Relaxed structures: Pb5SnS5Te

One point defect at a time was put into Pb5SnS5Te: Sn-on-Pb antisite (site 5 of 5); Li interstitial. The perfect cell has 36 atoms. Its lattice was held, and the atoms relaxed.

Pb5SnS5Te (P3m1), relaxed in r2SCAN+rVV10+SOC:
{"group": "P3m1", "cell": {"a": 4.107, "c": 23.263}, "sites": [["Pb", "1a", 0, 0, 0.1407], ["Pb", "1a", 0, 0, 0.3038], ["Pb", "1a", 0, 0, 0.6511], ["Pb", "1a", 0, 0, 0.8143], ["Pb", "1a", 0, 0, 0.9774], ["S", "1b", "1/3", "2/3", 0.0764], ["S", "1b", "1/3", "2/3", 0.7497], ["S", "1c", "2/3", "1/3", 0.2394], ["S", "1c", "2/3", "1/3", 0.5862], ["S", "1c", "2/3", "1/3", 0.913], ["Sn", "1a", 0, 0, 0.4919], ["Te", "1b", "1/3", "2/3", 0.4144]]}

A neutral Sn-on-Pb antisite (site 5 of 5) in Pb5SnS5Te (P3m1), 36-atom cell, relaxed in r2SCAN+rVV10:
{"group": "P31m", "cell": {"a": 7.151, "c": 22.887}, "sites": [["Pb", "1a", 0, 0, 0.0215], ["Pb", "1a", 0, 0, 0.1849], ["Pb", "1a", 0, 0, 0.3483], ["Pb", "1a", 0, 0, 0.8589], ["Pb", "2b", "1/3", "2/3", 0.021], ["Pb", "2b", "1/3", "2/3", 0.1846], ["Pb", "2b", "1/3", "2/3", 0.3483], ["Pb", "2b", "1/3", "2/3", 0.6938], ["Pb", "2b", "1/3", "2/3", 0.8571], ["S", "3c", 0, 0.3193, 0.7604], ["S", "3c", 0, 0.3318, 0.0878], ["S", "3c", 0, 0.3326, 0.4152], ["S", "3c", 0, 0.6615, 0.9242], ["S", "3c", 0, 0.6657, 0.2514], ["Sn", "1a", 0, 0, 0.5084], ["Sn", "1a", 0, 0, 0.6981], ["Sn", "2b", "1/3", "2/3", 0.5075], ["Te", "3c", 0, 0.6665, 0.5876]]}

A neutral Sn-on-Pb antisite (site 5 of 5) in Pb5SnS5Te (P3m1), 36-atom cell, relaxed in rVV10:
{"group": "P31m", "cell": {"a": 7.278, "c": 22.945}, "sites": [["Pb", "1a", 0, 0, 0.0206], ["Pb", "1a", 0, 0, 0.1835], ["Pb", "1a", 0, 0, 0.3464], ["Pb", "1a", 0, 0, 0.8581], ["Pb", "2b", "1/3", "2/3", 0.0199], ["Pb", "2b", "1/3", "2/3", 0.1833], ["Pb", "2b", "1/3", "2/3", 0.3468], ["Pb", "2b", "1/3", "2/3", 0.6931], ["Pb", "2b", "1/3", "2/3", 0.8562], ["S", "3c", 0, 0.3221, 0.762], ["S", "3c", 0, 0.3321, 0.089], ["S", "3c", 0, 0.3323, 0.4161], ["S", "3c", 0, 0.6624, 0.9256], ["S", "3c", 0, 0.6658, 0.2524], ["Sn", "1a", 0, 0, 0.5062], ["Sn", "1a", 0, 0, 0.6974], ["Sn", "2b", "1/3", "2/3", 0.5064], ["Te", "3c", 0, 0.6676, 0.5886]]}

A neutral Sn-on-Pb antisite (site 5 of 5) in Pb5SnS5Te (P3m1), 36-atom cell, relaxed in r2SCAN+rVV10+SOC:
{"group": "P31m", "cell": {"a": 7.114, "c": 23.263}, "sites": [["Pb", "1a", 0, 0, 0.0227], ["Pb", "1a", 0, 0, 0.1861], ["Pb", "1a", 0, 0, 0.3495], ["Pb", "1a", 0, 0, 0.8599], ["Pb", "2b", "1/3", "2/3", 0.0223], ["Pb", "2b", "1/3", "2/3", 0.1859], ["Pb", "2b", "1/3", "2/3", 0.3494], ["Pb", "2b", "1/3", "2/3", 0.695], ["Pb", "2b", "1/3", "2/3", 0.8584], ["S", "3c", 0, 0.3196, 0.7589], ["S", "3c", 0, 0.3325, 0.0867], ["S", "3c", 0, 0.333, 0.4141], ["S", "3c", 0, 0.6626, 0.923], ["S", "3c", 0, 0.6661, 0.2503], ["Sn", "1a", 0, 0, 0.5098], ["Sn", "1a", 0, 0, 0.6987], ["Sn", "2b", "1/3", "2/3", 0.5086], ["Te", "3c", 0, 0.6663, 0.5866]]}

A neutral Li interstitial in Pb5SnS5Te (P3m1), 36-atom cell, relaxed in r2SCAN+rVV10:
{"group": "P31m", "cell": {"a": 7.151, "c": 22.887}, "sites": [["Li", "1a", 0, 0, 0.4429], ["Pb", "3c", 0, 0.3265, 0.7013], ["Pb", "3c", 0, 0.3308, 0.183], ["Pb", "3c", 0, 0.3324, 0.023], ["Pb", "3c", 0, 0.3328, 0.8626], ["Pb", "3c", 0, 0.3399, 0.3428], ["S", "1a", 0, 0, 0.2563], ["S", "1a", 0, 0, 0.9316], ["S", "2b", "1/3", "2/3", 0.2511], ["S", "2b", "1/3", "2/3", 0.9299], ["S", "3c", 0, 0.6583, 0.7675], ["S", "3c", 0, 0.6658, 0.092], ["S", "3c", 0, 0.6809, 0.4131], ["Sn", "3c", 0, 0.3613, 0.5118], ["Te", "1a", 0, 0, 0.5806], ["Te", "2b", "1/3", "2/3", 0.5948]]}

A neutral Li interstitial in Pb5SnS5Te (P3m1), 36-atom cell, relaxed in rVV10:
{"group": "P31m", "cell": {"a": 7.278, "c": 22.945}, "sites": [["Li", "1a", 0, 0, 0.438], ["Pb", "3c", 0, 0.3274, 0.6996], ["Pb", "3c", 0, 0.3303, 0.182], ["Pb", "3c", 0, 0.3327, 0.0218], ["Pb", "3c", 0, 0.3331, 0.8612], ["Pb", "3c", 0, 0.3436, 0.3419], ["S", "1a", 0, 0, 0.2578], ["S", "1a", 0, 0, 0.9322], ["S", "2b", "1/3", "2/3", 0.2537], ["S", "2b", "1/3", "2/3", 0.9312], ["S", "3c", 0, 0.6609, 0.7682], ["S", "3c", 0, 0.6661, 0.0937], ["S", "3c", 0, 0.68, 0.4159], ["Sn", "3c", 0, 0.3582, 0.5102], ["Te", "1a", 0, 0, 0.5832], ["Te", "2b", "1/3", "2/3", 0.5948]]}

A neutral Li interstitial in Pb5SnS5Te (P3m1), 36-atom cell, relaxed in r2SCAN+rVV10+SOC:
{"group": "P31m", "cell": {"a": 7.114, "c": 23.263}, "sites": [["Li", "1a", 0, 0, 0.4429], ["Pb", "3c", 0, 0.3271, 0.7029], ["Pb", "3c", 0, 0.3307, 0.1841], ["Pb", "3c", 0, 0.3325, 0.0245], ["Pb", "3c", 0, 0.3328, 0.8644], ["Pb", "3c", 0, 0.3382, 0.3431], ["S", "1a", 0, 0, 0.2553], ["S", "1a", 0, 0, 0.9307], ["S", "2b", "1/3", "2/3", 0.2494], ["S", "2b", "1/3", "2/3", 0.9295], ["S", "3c", 0, 0.6584, 0.7668], ["S", "3c", 0, 0.6653, 0.0911], ["S", "3c", 0, 0.6812, 0.4112], ["Sn", "3c", 0, 0.3616, 0.5125], ["Te", "1a", 0, 0, 0.5788], ["Te", "2b", "1/3", "2/3", 0.5936]]}
